Crystal record: Ca3YCrO6 (R-3c)

The starting structure is that of Sr3YRhO6 (R-3c), with Rh replaced by Cr, and Sr replaced by Ca.

VASP relaxed the atoms and the lattice in PBE+U, with PBE PAW potentials (O, Ca_pv, Cr_pv, Y_sv), a 520 eV cutoff, Gaussian smearing of 0.05 eV, U = 3.7 eV on Cr d and 4×4×4 k-points along the computed cell's own vectors. r2SCAN was run once at that geometry, with no U, from the same starting spins. Its potential for Cr has the 3p shell in the core. The spins are collinear and spin–orbit coupling is left out, so no moment has an orbital part. An atom's moment is the part within a sphere round it, so the atoms' moments needn't add up to the cell's. In a test, such moments on V to Ni lay typically 0.2 to 0.4 μB from measured ordered moments. In a test, a search of spin orders like the one below ended with antiparallel spins for three in four known antiferromagnets, and with parallel ones for seven in eight ferromagnets.

Computing times, on virtual CPUs of a shared server
Method | k-points | Work | Runs | Total CPU time
PBE+U (VASP) | 4×4×4 | 1 cell of 22 atoms, relaxed | 4 | 65 min
r2SCAN (VASP) | 4×4×4 | 1 cell of 22 atoms, fixed geometry | 1 | 36 min
A total includes any relaxation, mostly from another method's geometry, and further runs for band edges, spin states, other properties or references, whose cells and meshes can differ.

The PBE+U formation energy is against the pure elements, each relaxed by the same method but with no U on Cr. It includes the fitted corrections of Wang et al. (2021) that the Materials Project uses: −0.687 eV for each O and −1.999 eV for each Cr. In a test on known compounds, such values lay typically 0.05 eV per atom from measured enthalpies, and over 0.18 in one case of ten. It doesn't show whether the crystal is stable against other compounds.

The crystal is trigonal (R-3c). Its 22-atom cell in JSON:
{"lattice_angstrom": [[4.7024, 2.715, 3.7208], [-4.7024, 2.715, 3.7208], [0.0, -5.4299, 3.7208]], "species": ["O", "O", "O", "O", "O", "O", "O", "O", "O", "O", "O", "O", "Ca", "Ca", "Ca", "Ca", "Ca", "Ca", "Cr", "Cr", "Y", "Y"], "fractional": [[0.7939, 0.4503, 0.5836], [0.5836, 0.7939, 0.4503], [0.4503, 0.5836, 0.7939], [0.0497, 0.7061, 0.9164], [0.9164, 0.0497, 0.7061], [0.7061, 0.9164, 0.0497], [0.2061, 0.5497, 0.4164], [0.4164, 0.2061, 0.5497], [0.5497, 0.4164, 0.2061], [0.9503, 0.2939, 0.0836], [0.2939, 0.0836, 0.9503], [0.0836, 0.9503, 0.2939], [0.8866, 0.6134, 0.25], [0.6134, 0.25, 0.8866], [0.1134, 0.3866, 0.75], [0.75, 0.1134, 0.3866], [0.3866, 0.75, 0.1134], [0.25, 0.8866, 0.6134], [0.5, 0.5, 0.5], [0.0, 0.0, 0.0], [0.75, 0.75, 0.75], [0.25, 0.25, 0.25]]}

Spin moments in μB, in the same order of atoms:
PBE+U: −0.01 −0.01 −0.01 0.01 0.01 0.01 −0.01 −0.01 −0.01 0.01 0.01 0.01 0.00 0.00 0.00 0.00 0.00 0.00 2.87 −2.87 0.00 0.00
r2SCAN: 0.00 0.00 0.00 0.00 0.00 0.00 0.00 0.00 0.00 0.00 0.00 0.00 0.00 0.00 0.00 0.00 0.00 0.00 2.79 −2.79 0.00 0.00

Net spin moment of the 22-atom cell: PBE+U gives 0.00 μB, r2SCAN gives 0.00 μB
Formation energy: PBE+U gives −3.212 eV/atom
Volume: PBE+U gives 12.96 Å³ per atom

In PBE+U the state given has antiparallel spins that cancel, and a gap at the computed k-points. Its spins started with sizes of 4 μB on Cr. The crystal was first relaxed from a start with parallel spins, and one other pattern of signs was then tried at that geometry. That lay 4 meV per atom of Cr below the first state, so it was relaxed in its turn and is the one given. The first had parallel spins, with a net moment of 6.00 μB for this cell. So small a difference leaves the true order open. The relaxation kept the symmetry of the atoms and their starting spins. Any distortions of under 0.02 Å were then averaged out.